Relaxed structures: Ti

In pure Ti, one Ti atom in 36 (11-fold site) was replaced by Zn, Sr or Re. All runs used one cell of 36 atoms, in which the atoms and the lattice relaxed.

Ti (P6/mmm), relaxed in r2SCAN+rVV10+SOC:
{"group": "P6/mmm", "cell": {"a": 4.553, "c": 2.818}, "sites": [["Ti", "1a", 0, 0, 0], ["Ti", "2d", "1/3", "2/3", 0.5]]}

Zn substituting for Ti (11-fold site) in Ti (P6/mmm), 1 in 36, relaxed in r2SCAN:
{"group": "P-6m2", "cell": {"a": 9.116, "c": 8.479}, "sites": [["Ti", "1d", "1/3", "2/3", 0.5], ["Ti", "1e", "2/3", "1/3", 0], ["Ti", "2g", 0, 0, 0.3278], ["Ti", "2h", "1/3", "2/3", 0.1638], ["Ti", "2i", "2/3", "1/3", 0.3326], ["Ti", "3j", 0.1658, 0.3317, 0], ["Ti", "3j", 0.5003, 0.0006, 0], ["Ti", "3k", 0.3311, 0.1655, 0.5], ["Ti", "6n", 0.1689, 0.3378, 0.3353], ["Ti", "6n", 0.33, 0.165, 0.1674], ["Ti", "6n", 0.501, 0.0021, 0.3339], ["Zn", "1a", 0, 0, 0]]}

Zn substituting for Ti (11-fold site) in Ti (P6/mmm), 1 in 36, relaxed in PBEsol:
{"group": "P-6m2", "cell": {"a": 9.015, "c": 8.395}, "sites": [["Ti", "1d", "1/3", "2/3", 0.5], ["Ti", "1e", "2/3", "1/3", 0], ["Ti", "2g", 0, 0, 0.3278], ["Ti", "2h", "1/3", "2/3", 0.1635], ["Ti", "2i", "2/3", "1/3", 0.3323], ["Ti", "3j", 0.1663, 0.3326, 0], ["Ti", "3j", 0.5003, 0.0006, 0], ["Ti", "3k", 0.3314, 0.1657, 0.5], ["Ti", "6n", 0.169, 0.338, 0.3354], ["Ti", "6n", 0.33, 0.165, 0.1673], ["Ti", "6n", 0.501, 0.0019, 0.3339], ["Zn", "1a", 0, 0, 0]]}

Zn substituting for Ti (11-fold site) in Ti (P6/mmm), 1 in 36, relaxed in HSE06:
{"group": "P-6m2", "cell": {"a": 9.098, "c": 8.465}, "sites": [["Ti", "1c", "1/3", "2/3", 0], ["Ti", "1f", "2/3", "1/3", 0.5], ["Ti", "2g", 0, 0, 0.1716], ["Ti", "2h", "1/3", "2/3", 0.3362], ["Ti", "2i", "2/3", "1/3", 0.167], ["Ti", "3j", 0.331, 0.1655, 0], ["Ti", "3k", 0.1663, 0.3325, 0.5], ["Ti", "3k", 0.5003, 0.0006, 0.5], ["Ti", "6n", 0.1686, 0.3371, 0.165], ["Ti", "6n", 0.3304, 0.1652, 0.3329], ["Ti", "6n", 0.501, 0.0021, 0.166], ["Zn", "1b", 0, 0, 0.5]]}

Sr substituting for Ti (11-fold site) in Ti (P6/mmm), 1 in 36, relaxed in r2SCAN:
{"group": "P-6m2", "cell": {"a": 9.196, "c": 8.553}, "sites": [["Sr", "1d", "1/3", "2/3", 0.5], ["Ti", "1b", 0, 0, 0.5], ["Ti", "1e", "2/3", "1/3", 0], ["Ti", "2g", 0, 0, 0.1652], ["Ti", "2h", "1/3", "2/3", 0.1575], ["Ti", "2i", "2/3", "1/3", 0.3336], ["Ti", "3j", 0.1654, 0.3308, 0], ["Ti", "3k", 0.3317, 0.1658, 0.5], ["Ti", "3k", 0.5077, 0.0154, 0.5], ["Ti", "6n", 0.1612, 0.3225, 0.3279], ["Ti", "6n", 0.3345, 0.1673, 0.1652], ["Ti", "6n", 0.5003, 0.0006, 0.1655]]}

Sr substituting for Ti (11-fold site) in Ti (P6/mmm), 1 in 36, relaxed in PBEsol:
{"group": "P-6m2", "cell": {"a": 9.093, "c": 8.465}, "sites": [["Sr", "1d", "1/3", "2/3", 0.5], ["Ti", "1b", 0, 0, 0.5], ["Ti", "1e", "2/3", "1/3", 0], ["Ti", "2g", 0, 0, 0.1656], ["Ti", "2h", "1/3", "2/3", 0.1566], ["Ti", "2i", "2/3", "1/3", 0.3328], ["Ti", "3j", 0.1656, 0.3312, 0], ["Ti", "3k", 0.3308, 0.1654, 0.5], ["Ti", "3k", 0.5089, 0.0177, 0.5], ["Ti", "6n", 0.1615, 0.3231, 0.3279], ["Ti", "6n", 0.3343, 0.1672, 0.1653], ["Ti", "6n", 0.5005, 0.0009, 0.1653]]}

Sr substituting for Ti (11-fold site) in Ti (P6/mmm), 1 in 36, relaxed in HSE06:
{"group": "P-6m2", "cell": {"a": 9.178, "c": 8.53}, "sites": [["Sr", "1c", "1/3", "2/3", 0], ["Ti", "1a", 0, 0, 0], ["Ti", "1f", "2/3", "1/3", 0.5], ["Ti", "2g", 0, 0, 0.3356], ["Ti", "2h", "1/3", "2/3", 0.3399], ["Ti", "2i", "2/3", "1/3", 0.1654], ["Ti", "3j", 0.3335, 0.1668, 0], ["Ti", "3j", 0.5052, 0.0104, 0], ["Ti", "3k", 0.1653, 0.3305, 0.5], ["Ti", "6n", 0.0005, 0.5003, 0.3343], ["Ti", "6n", 0.1606, 0.3212, 0.1715], ["Ti", "6n", 0.3346, 0.1673, 0.3349]]}

Re substituting for Ti (11-fold site) in Ti (P6/mmm), 1 in 36, relaxed in r2SCAN:
{"group": "P3m1", "cell": {"a": 9.11, "c": 8.519}, "sites": [["Re", "1c", "2/3", "1/3", 0.9065], ["Ti", "1a", 0, 0, 0.3251], ["Ti", "1a", 0, 0, 0.6587], ["Ti", "1a", 0, 0, 0.9907], ["Ti", "1b", "1/3", "2/3", 0.1621], ["Ti", "1b", "1/3", "2/3", 0.4946], ["Ti", "1b", "1/3", "2/3", 0.8345], ["Ti", "1c", "2/3", "1/3", 0.2086], ["Ti", "1c", "2/3", "1/3", 0.6006], ["Ti", "3d", 0.0022, 0.5011, 0.3314], ["Ti", "3d", 0.0096, 0.5048, 0.6619], ["Ti", "3d", 0.1657, 0.3314, 0.4943], ["Ti", "3d", 0.1665, 0.3329, 0.8302], ["Ti", "3d", 0.1676, 0.3351, 0.1627], ["Ti", "3d", 0.3323, 0.1662, 0.1567], ["Ti", "3d", 0.3369, 0.1684, 0.4884], ["Ti", "3d", 0.3467, 0.1734, 0.8163], ["Ti", "3d", 0.5035, 0.007, 0.9997]]}

Re substituting for Ti (11-fold site) in Ti (P6/mmm), 1 in 36, relaxed in PBEsol:
{"group": "P3m1", "cell": {"a": 9.005, "c": 8.439}, "sites": [["Re", "1c", "2/3", "1/3", 0.0953], ["Ti", "1a", 0, 0, 0.0095], ["Ti", "1a", 0, 0, 0.3411], ["Ti", "1a", 0, 0, 0.6748], ["Ti", "1b", "1/3", "2/3", 0.1662], ["Ti", "1b", "1/3", "2/3", 0.505], ["Ti", "1b", "1/3", "2/3", 0.8378], ["Ti", "1c", "2/3", "1/3", 0.4044], ["Ti", "1c", "2/3", "1/3", 0.7917], ["Ti", "3d", 0.002, 0.501, 0.6684], ["Ti", "3d", 0.0078, 0.5039, 0.3375], ["Ti", "3d", 0.1657, 0.3315, 0.5048], ["Ti", "3d", 0.1666, 0.3333, 0.1695], ["Ti", "3d", 0.1673, 0.3345, 0.8365], ["Ti", "3d", 0.333, 0.1665, 0.8439], ["Ti", "3d", 0.3353, 0.1676, 0.5119], ["Ti", "3d", 0.3451, 0.1726, 0.1837], ["Ti", "3d", 0.5032, 0.0064, 0.0001]]}

Re substituting for Ti (11-fold site) in Ti (P6/mmm), 1 in 36, relaxed in r2SCAN+rVV10+SOC:
{"group": "P3m1", "cell": {"a": 9.075, "c": 8.505}, "sites": [["Re", "1b", "1/3", "2/3", 0.906], ["Ti", "1a", 0, 0, 0.1624], ["Ti", "1a", 0, 0, 0.495], ["Ti", "1a", 0, 0, 0.8345], ["Ti", "1b", "1/3", "2/3", 0.2083], ["Ti", "1b", "1/3", "2/3", 0.5992], ["Ti", "1c", "2/3", "1/3", 0.3248], ["Ti", "1c", "2/3", "1/3", 0.659], ["Ti", "1c", "2/3", "1/3", 0.9902], ["Ti", "3d", 0.0024, 0.5012, 0.4885], ["Ti", "3d", 0.0124, 0.5062, 0.8164], ["Ti", "3d", 0.1622, 0.3244, 0.6621], ["Ti", "3d", 0.1658, 0.3316, 0.3316], ["Ti", "3d", 0.1701, 0.3402, 0.9997], ["Ti", "3d", 0.3313, 0.1657, 0.1627], ["Ti", "3d", 0.3334, 0.1667, 0.8301], ["Ti", "3d", 0.3349, 0.1674, 0.4945], ["Ti", "3d", 0.5006, 0.0012, 0.1564]]}

Re substituting for Ti (11-fold site) in Ti (P6/mmm), 1 in 36, relaxed in HSE06:
{"group": "P3m1", "cell": {"a": 9.098, "c": 8.506}, "sites": [["Re", "1c", "2/3", "1/3", 0.9097], ["Ti", "1a", 0, 0, 0.1613], ["Ti", "1a", 0, 0, 0.4937], ["Ti", "1a", 0, 0, 0.8348], ["Ti", "1b", "1/3", "2/3", 0.3249], ["Ti", "1b", "1/3", "2/3", 0.6579], ["Ti", "1b", "1/3", "2/3", 0.9906], ["Ti", "1c", "2/3", "1/3", 0.2104], ["Ti", "1c", "2/3", "1/3", 0.6087], ["Ti", "3d", 0.0007, 0.5004, 0.1571], ["Ti", "3d", 0.1658, 0.3316, 0.1616], ["Ti", "3d", 0.1669, 0.3339, 0.8297], ["Ti", "3d", 0.1679, 0.3357, 0.4932], ["Ti", "3d", 0.3208, 0.1604, 0.6614], ["Ti", "3d", 0.3294, 0.1647, 0.331], ["Ti", "3d", 0.3395, 0.1697, 0.9995], ["Ti", "3d", 0.5033, 0.0067, 0.4882], ["Ti", "3d", 0.5077, 0.0154, 0.8161]]}
